Relaxed structures: RhCo

Films of RhCo with (10-10) faces were cut to different thicknesses. Each has the bulk's composition, and bare surfaces. The in-plane lattice was held at the bulk's, and all atoms relaxed.

RhCo (P63/mmc), spin-polarized, relaxed in PBEsol (VASP):
{"group": "P6_3/mmc", "cell": {"a": 2.61, "c": 8.313}, "sites": [["Co", "2c", "1/3", "2/3", 0.25], ["Rh", "2a", 0, 0, 0]]}

The (10-10) surface of RhCo (P63/mmc), 4.5 Å film, spin-polarized, relaxed in PBEsol (VASP):
8
Lattice="2.6095 0 0 0 8.3133 0 0 0 16.7665" pbc="T T F"
Co 0 2.078 6.759
Rh 1.305 0.007 7.271
Rh 1.305 4.149 7.271
Co 0 6.235 7.984
Co 1.305 2.078 8.782
Rh 0 4.164 9.495
Rh 0 8.306 9.495
Co 1.305 6.235 10.008

The (10-10) surface of RhCo (P63/mmc), 6.8 Å film, spin-polarized, relaxed in PBEsol (VASP):
12
Lattice="2.6095 0 0 0 8.3133 0 0 0 19.0264" pbc="T T F"
Co 0 2.078 6.757
Rh 1.305 4.174 7.279
Rh 1.305 8.296 7.279
Co 0 6.235 8.015
Co 1.305 2.078 8.777
Rh 0 0 9.513
Rh 0 4.157 9.513
Co 1.305 6.235 10.25
Co 0 2.078 11.012
Rh 1.305 0.018 11.747
Rh 1.305 4.139 11.747
Co 0 6.235 12.27

The (10-10) surface of RhCo (P63/mmc), 9.0 Å film, spin-polarized, relaxed in PBEsol (VASP):
16
Lattice="2.6095 0 0 0 8.3133 0 0 0 21.2864" pbc="T T F"
Co 0 2.078 6.753
Rh 1.305 4.168 7.266
Rh 1.305 8.302 7.266
Co 0 6.235 8.052
Co 1.305 2.078 8.774
Rh 0 0.004 9.524
Rh 0 4.153 9.524
Co 1.305 6.235 10.244
Co 0 2.078 11.042
Rh 1.305 4.16 11.763
Rh 1.305 8.31 11.763
Co 0 6.235 12.513
Co 1.305 2.078 13.235
Rh 0 0.012 14.02
Rh 0 4.145 14.02
Co 1.305 6.235 14.534
